Relaxed structures: PbFI

Biaxial strain was applied to a sheet of PbFI in its plane. Positive strain is tensile. Only the atoms relaxed in the strained cells.

A sheet of PbFI, relaxed in PBE (GPAW):
6
Lattice="4.2161 0 0 0 4.2161 0 0 0 19.0492" pbc="T T F"
I 2.108 0 6.396
Pb 0 2.108 8.035
F 0 0 9.525
F 2.108 2.108 9.525
Pb 2.108 0 11.014
I 0 2.108 12.653

A sheet of PbFI, -1.5% biaxial strain in its plane, relaxed in PBE (GPAW):
6
Lattice="4.1527 0 0 0 4.1527 0 0 0 19.0492" pbc="T T F"
I 2.076 0 6.328
Pb 0 2.076 8.009
F 0 0 9.525
F 2.076 2.076 9.525
Pb 2.076 0 11.04
I 0 2.076 12.721

A sheet of PbFI, -0.75% biaxial strain in its plane, relaxed in PBE (GPAW):
6
Lattice="4.1843 0 0 0 4.1843 0 0 0 19.0492" pbc="T T F"
I 2.092 0 6.362
Pb 0 2.092 8.022
F 0 0 9.525
F 2.092 2.092 9.525
Pb 2.092 0 11.027
I 0 2.092 12.687

A sheet of PbFI, +0.75% biaxial strain in its plane, relaxed in PBE (GPAW):
6
Lattice="4.2476 0 0 0 4.2476 0 0 0 19.0492" pbc="T T F"
I 2.124 0 6.43
Pb 0 2.124 8.049
F 0 0 9.525
F 2.124 2.124 9.525
Pb 2.124 0 11
I 0 2.124 12.62

A sheet of PbFI, +1.5% biaxial strain in its plane, relaxed in PBE (GPAW):
6
Lattice="4.2792 0 0 0 4.2792 0 0 0 19.0492" pbc="T T F"
I 2.14 0 6.464
Pb 0 2.14 8.063
F 0 0 9.525
F 2.14 2.14 9.525
Pb 2.14 0 10.986
I 0 2.14 12.585
